Orthorhombic InBeN from first principles

This crystal was modelled from LiBeN (P21/c) by replacing Li by In.

How was it computed?
The geometry is from PBEsol (420 eV cutoff) under symmetry constraints. Values from the machine-learned potential PET-MAD-S 1.6 and r2SCAN follow a separate relaxation.

Computing times, on virtual CPUs of a shared Intel Xeon (Granite Rapids) server
Method | k-points | One run
PBEsol | 6×6×6 | 65 s on 1 CPU
r2SCAN | 6×6×6 | 60 s on 1 CPU
PET-MAD-S 1.6 | n/a | under 1 s on 1 CPU
One run is the wall time to compute the 12-atom cell from scratch, at fixed geometry with those k-points, plus any analysis of its bands, orbitals and charges, which differs between methods.

The density of states is a broadened average over interpolated bands, and can be 20% or more from the value at the Fermi level itself.

Where are the atoms?
The crystal is orthorhombic (Cmce). Its primitive cell in extended XYZ format, in Å:
12
Lattice="0 -3.2832 5.1467 -5.0261 0 0 0 -2.8216 -5.1484" pbc="T T T"
In -2.513 -1.617 0.886
In 0 -3.077 1.686
In -2.513 -4.488 -0.888
In 0 -3.028 -1.688
Be -1.986 -0.99 -1.807
Be -4.499 -0.421 -0.768
Be -3.04 -1.831 -3.342
Be -0.527 -2.401 -4.381
N -1.147 -0.322 -0.588
N -3.66 -1.088 -1.986
N -3.879 -2.499 -4.56
N -1.366 -1.733 -3.163

What is known of its stability?
At 0 K, PBEsol finds no imaginary vibration at the zone centre.

What does the calculation predict?
Property | Method and value
Formation energy (eV/atom) | PBEsol gives −0.407, PET-MAD-S 1.6 gives −0.471, r2SCAN gives −0.466
Volume per atom (Å³) | PBEsol gives 13.16, PET-MAD-S 1.6 gives 13.69, r2SCAN gives 13.38
Bulk modulus (GPa) | PBEsol gives 82, PET-MAD-S 1.6 gives 68
Density of states within 0.4 eV of E_F (states/eV per atom) | PBEsol gives 0.10, r2SCAN gives 0.09
Shear modulus (GPa) | PBEsol gives 51, PET-MAD-S 1.6 gives 44

It has no band gap in PBEsol, and the states at the Fermi level are mainly In p and In s.